Relaxed structures: CuV2O6

A uniaxial stress strained CuV2O6 along [001]. Positive strain is tensile. The atoms and the rest of the lattice relaxed, so that the only stress is the imposed one.

CuV2O6 (P-1), -0.5% uniaxial strain along [001], spin-polarized, relaxed in HSE06:
{"group": "P-1", "cell": {"a": 3.601, "b": 5.063, "c": 6.76, "alpha": 80.93, "beta": 86.11, "gamma": 75.5}, "sites": [["Cu", "1a", 0, 0, 0], ["O", "2i", 0.1038, 0.8158, 0.7687], ["O", "2i", 0.2626, 0.5016, 0.3942], ["O", "2i", 0.2791, 0.2667, 0.8715], ["V", "2i", 0.222, 0.5212, 0.6838]]}

CuV2O6 (P-1), -0.5% uniaxial strain along [001], spin-polarized, relaxed in PBEsol:
{"group": "P-1", "cell": {"a": 3.59, "b": 4.973, "c": 6.695, "alpha": 79.98, "beta": 86.27, "gamma": 75.03}, "sites": [["Cu", "1a", 0, 0, 0], ["O", "2i", 0.0952, 0.8397, 0.7623], ["O", "2i", 0.2633, 0.4986, 0.3925], ["O", "2i", 0.2802, 0.271, 0.8841], ["V", "2i", 0.2196, 0.5294, 0.6848]]}

CuV2O6 (P-1), -0.5% uniaxial strain along [001], spin-polarized, relaxed in r2SCAN:
{"group": "P-1", "cell": {"a": 3.599, "b": 4.917, "c": 6.648, "alpha": 77.98, "beta": 86.7, "gamma": 74.26}, "sites": [["Cu", "1a", 0, 0, 0], ["O", "2i", 0.0871, 0.8614, 0.7523], ["O", "2i", 0.27, 0.4758, 0.3963], ["O", "2i", 0.2863, 0.2815, 0.8894], ["V", "2i", 0.2156, 0.5447, 0.6822]]}

CuV2O6 (P-1), +0.5% uniaxial strain along [001], spin-polarized, relaxed in HSE06:
{"group": "P-1", "cell": {"a": 3.593, "b": 5.063, "c": 6.828, "alpha": 81.22, "beta": 85.79, "gamma": 75.23}, "sites": [["Cu", "1a", 0, 0, 0], ["O", "2i", 0.0997, 0.8121, 0.7711], ["O", "2i", 0.263, 0.5039, 0.3947], ["O", "2i", 0.2781, 0.2638, 0.8681], ["V", "2i", 0.2202, 0.5189, 0.6837]]}

CuV2O6 (P-1), +0.5% uniaxial strain along [001], spin-polarized, relaxed in PBEsol:
{"group": "P-1", "cell": {"a": 3.583, "b": 4.966, "c": 6.762, "alpha": 80.19, "beta": 85.92, "gamma": 74.69}, "sites": [["Cu", "1a", 0, 0, 0], ["O", "2i", 0.09, 0.8377, 0.7641], ["O", "2i", 0.2641, 0.4999, 0.3933], ["O", "2i", 0.2788, 0.2692, 0.881], ["V", "2i", 0.2173, 0.5279, 0.6845]]}

CuV2O6 (P-1), +0.5% uniaxial strain along [001], spin-polarized, relaxed in r2SCAN:
{"group": "P-1", "cell": {"a": 3.59, "b": 4.906, "c": 6.714, "alpha": 77.87, "beta": 86.37, "gamma": 73.78}, "sites": [["Cu", "1a", 0, 0, 0], ["O", "2i", 0.0799, 0.8623, 0.7535], ["O", "2i", 0.2728, 0.4716, 0.3982], ["O", "2i", 0.2852, 0.2809, 0.8863], ["V", "2i", 0.212, 0.5459, 0.6813]]}

CuV2O6 (P-1), +1% uniaxial strain along [001], other dimensions held, spin-polarized, relaxed in HSE06:
{"group": "P-1", "cell": {"a": 3.596, "b": 5.067, "c": 6.862, "alpha": 80.97, "beta": 85.96, "gamma": 75.32}, "sites": [["Cu", "1a", 0, 0, 0], ["O", "2i", 0.1009, 0.8086, 0.7736], ["O", "2i", 0.2636, 0.5011, 0.3956], ["O", "2i", 0.2801, 0.2608, 0.8657], ["V", "2i", 0.2208, 0.5186, 0.6833]]}

CuV2O6 (P-1), +1% uniaxial strain along [001], other dimensions held, spin-polarized, relaxed in PBEsol:
{"group": "P-1", "cell": {"a": 3.587, "b": 4.968, "c": 6.796, "alpha": 79.9, "beta": 86.04, "gamma": 74.82}, "sites": [["Cu", "1a", 0, 0, 0], ["O", "2i", 0.0903, 0.836, 0.7658], ["O", "2i", 0.2654, 0.4957, 0.3944], ["O", "2i", 0.2795, 0.268, 0.879], ["V", "2i", 0.2171, 0.5289, 0.6839]]}

CuV2O6 (P-1), +1% uniaxial strain along [001], other dimensions held, spin-polarized, relaxed in r2SCAN:
{"group": "P-1", "cell": {"a": 3.592, "b": 4.905, "c": 6.749, "alpha": 77.54, "beta": 86.45, "gamma": 73.85}, "sites": [["Cu", "1a", 0, 0, 0], ["O", "2i", 0.0798, 0.8614, 0.7547], ["O", "2i", 0.274, 0.4681, 0.3995], ["O", "2i", 0.2854, 0.2803, 0.8846], ["V", "2i", 0.2116, 0.5471, 0.6806]]}
